Computed properties of ScNi4Ag (F-43m)

ScNi4Ag was built from NdNi4Cd (F-43m) by replacing Cd by Ag, then replacing Nd by Sc.

Method
We optimised the atoms and lattice with plane-wave PBEsol in our DFT code, keeping the symmetry. We then ran the hybrid HSE06 (VASP) on the result. For comparison we relaxed it with the machine-learned potential PET-OMat-S and r2SCAN (VASP).

Computing times, on virtual CPUs of a shared Intel Xeon server
Method | k-points | One run
PBEsol (our DFT code) | 9×9×9 | 56 s on 1 CPU
r2SCAN (VASP) | 9×9×9 | not given
OFR2 (VASP) | 9×9×9 | not given
HSE06 (VASP) | 8×8×8 | not given
PET-OMat-S | n/a | under 1 s on 1 CPU
PBEsol+DMFT (w2dynamics) | 16×16×16 | not given
One run is the wall time to compute the 6-atom cell from scratch, at fixed geometry with those k-points, plus any analysis of its bands, orbitals and charges, which differs between methods. HSE06 (VASP) takes its exact exchange from every second k-point along each axis. DMFT's k-points and times are for primitive cells, which can have fewer atoms, and one run covers its bands and all the iterations of its loop.

The properties listed below are for a state with no moment on Ni. HSE06 tends to make a metal's bands too wide and its moments too large, so a GGA is often nearer to measurement. The density of states is a broadened average over interpolated bands, and can be 20% or more from the value at the Fermi level itself.

Structure
Cubic, F-43m (No. 216), with a = 6.729 Å
Ni 16e (0.125, 0.125, 0.625)
Ag 4c (1/4, 1/4, 1/4)
Sc 4a (0, 0, 0)

Properties
Formation energy (eV/atom): PBEsol gives −0.326, PET-OMat-S gives −0.310, r2SCAN gives −0.279
Volume per atom (Å³): PBEsol gives 12.70, PET-OMat-S gives 13.25, r2SCAN gives 12.92
Bulk modulus (GPa): PBEsol gives 174, PET-OMat-S gives 150, r2SCAN gives 168
Density of states at E_F (states/eV per atom): PBEsol gives 1.07, HSE06 gives 0.40, r2SCAN gives 1.05
Shear modulus (GPa): PBEsol gives 86, PET-OMat-S gives 74, r2SCAN gives 82
Debye temperature from elasticity (K): PBEsol gives 455, PET-OMat-S gives 425, r2SCAN gives 445
Highest phonon at Γ (cm⁻¹): PBEsol gives 367, PET-OMat-S gives 347, r2SCAN gives 353

It has no band gap in PBEsol, and the states at the Fermi level are mainly Ni d. It has none in HSE06 either. The hybrid HSE06 in our DFT code has no result, as its electronic state failed the program's own checks. The hybrid HSE03 in our DFT code has no result, as its electronic state failed the program's own checks. Dynamical mean-field theory (PBEsol+DMFT in w2dynamics; U = 8.5 eV and J = 0.93 eV on Ni d) describes the paramagnet at 600 K. Such results depend on U and J. The paramagnet is a Fermi liquid. It has a mass enhancement of 1.6 and no large unscreened d moment.

Stability
At 0 K, PBEsol finds no imaginary vibration at the zone centre.